Relaxed structures: Ba2InTe4

Biaxial strain was applied to Ba2InTe4 in the (001) plane. Positive strain is tensile. Indices refer to the conventional cell of the ordered crystal (P21/m). The atoms and the rest of the lattice relaxed, so that the only stress is the imposed one.

Ba2InTe4 (P21/m), relaxed in PBEsol (VASP):
{"group": "P2_1/m", "cell": {"a": 8.196, "b": 6.684, "c": 9.798, "beta": 107.52}, "sites": [["Ba", "2e", 0.2423, 0.75, 0.4361], ["Ba", "2e", 0.2512, 0.75, 0.9367], ["In", "2e", 0.2318, 0.25, 0.1835], ["Te", "2e", 0.076, 0.25, 0.3945], ["Te", "2e", 0.077, 0.25, 0.8939], ["Te", "4f", 0.4854, 0.0147, 0.7426]]}

Ba2InTe4 (P21/m), +1% biaxial strain in the (001) plane, relaxed in r2SCAN (VASP):
{"group": "P2_1/m", "cell": {"a": 8.454, "b": 6.903, "c": 9.883, "beta": 107.45}, "sites": [["Ba", "2e", 0.2372, 0.75, 0.4371], ["Ba", "2e", 0.2476, 0.75, 0.9336], ["In", "2e", 0.2373, 0.25, 0.185], ["Te", "2e", 0.079, 0.25, 0.8988], ["Te", "2e", 0.0799, 0.25, 0.3918], ["Te", "4f", 0.493, 0.0149, 0.7441]]}

Ba2InTe4 (P21/m), +1% biaxial strain in the (001) plane, relaxed in PBEsol (VASP):
{"group": "P2_1/m", "cell": {"a": 8.278, "b": 6.751, "c": 9.704, "beta": 107.47}, "sites": [["Ba", "2e", 0.2424, 0.75, 0.4368], ["Ba", "2e", 0.2472, 0.75, 0.9346], ["In", "2e", 0.2343, 0.25, 0.1843], ["Te", "2e", 0.0766, 0.25, 0.8928], ["Te", "2e", 0.0797, 0.25, 0.3974], ["Te", "4f", 0.4876, 0.0153, 0.744]]}

Ba2InTe4 (P21/m), +2% biaxial strain in the (001) plane, relaxed in r2SCAN (VASP):
{"group": "P2_1/m", "cell": {"a": 8.538, "b": 6.971, "c": 9.809, "beta": 107.51}, "sites": [["Ba", "2e", 0.2372, 0.75, 0.4375], ["Ba", "2e", 0.2447, 0.75, 0.9323], ["In", "2e", 0.2389, 0.25, 0.186], ["Te", "2e", 0.0783, 0.25, 0.898], ["Te", "2e", 0.0823, 0.25, 0.3939], ["Te", "4f", 0.4951, 0.015, 0.745]]}

Ba2InTe4 (P21/m), +2% biaxial strain in the (001) plane, relaxed in PBEsol (VASP):
{"group": "P2_1/m", "cell": {"a": 8.36, "b": 6.818, "c": 9.619, "beta": 107.45}, "sites": [["Ba", "2e", 0.2426, 0.75, 0.4376], ["Ba", "2e", 0.2438, 0.75, 0.9327], ["In", "2e", 0.2365, 0.25, 0.1853], ["Te", "2e", 0.0762, 0.25, 0.8918], ["Te", "2e", 0.0828, 0.25, 0.4001], ["Te", "4f", 0.4897, 0.0158, 0.7453]]}

Ba2InTe4 (P21/m), +3% biaxial strain in the (001) plane, relaxed in r2SCAN (VASP):
{"group": "P2_1/m", "cell": {"a": 8.622, "b": 7.04, "c": 9.743, "beta": 107.62}, "sites": [["Ba", "2e", 0.2373, 0.75, 0.4378], ["Ba", "2e", 0.242, 0.75, 0.9312], ["In", "2e", 0.2404, 0.25, 0.1871], ["Te", "2e", 0.0776, 0.25, 0.8974], ["Te", "2e", 0.0846, 0.25, 0.396], ["Te", "4f", 0.4972, 0.015, 0.7458]]}

Ba2InTe4 (P21/m), +3% biaxial strain in the (001) plane, relaxed in PBEsol (VASP):
{"group": "P2_1/m", "cell": {"a": 8.442, "b": 6.885, "c": 9.54, "beta": 107.5}, "sites": [["Ba", "2e", 0.2407, 0.75, 0.931], ["Ba", "2e", 0.243, 0.75, 0.4383], ["In", "2e", 0.2384, 0.25, 0.1866], ["Te", "2e", 0.0756, 0.25, 0.8912], ["Te", "2e", 0.0857, 0.25, 0.4029], ["Te", "4f", 0.492, 0.0162, 0.7464]]}

Ba2InTe4 (P21/m), +3% biaxial strain in the (001) plane, other dimensions held, relaxed in r2SCAN (VASP):
{"group": "P2_1/m", "cell": {"a": 8.621, "b": 7.04, "c": 9.986, "beta": 107.91}, "sites": [["Ba", "2e", 0.2353, 0.75, 0.4367], ["Ba", "2e", 0.2456, 0.75, 0.9334], ["In", "2e", 0.2386, 0.25, 0.1866], ["Te", "2e", 0.0779, 0.25, 0.902], ["Te", "2e", 0.0804, 0.25, 0.3892], ["Te", "4f", 0.4978, 0.0145, 0.7443]]}

Ba2InTe4 (P21/m), +3% biaxial strain in the (001) plane, other dimensions held, relaxed in PBEsol (VASP):
{"group": "P2_1/m", "cell": {"a": 8.442, "b": 6.885, "c": 9.825, "beta": 108.01}, "sites": [["Ba", "2e", 0.2402, 0.75, 0.4368], ["Ba", "2e", 0.2459, 0.75, 0.9334], ["In", "2e", 0.2357, 0.25, 0.1859], ["Te", "2e", 0.0746, 0.25, 0.8968], ["Te", "2e", 0.0805, 0.25, 0.3945], ["Te", "4f", 0.4926, 0.0155, 0.7441]]}
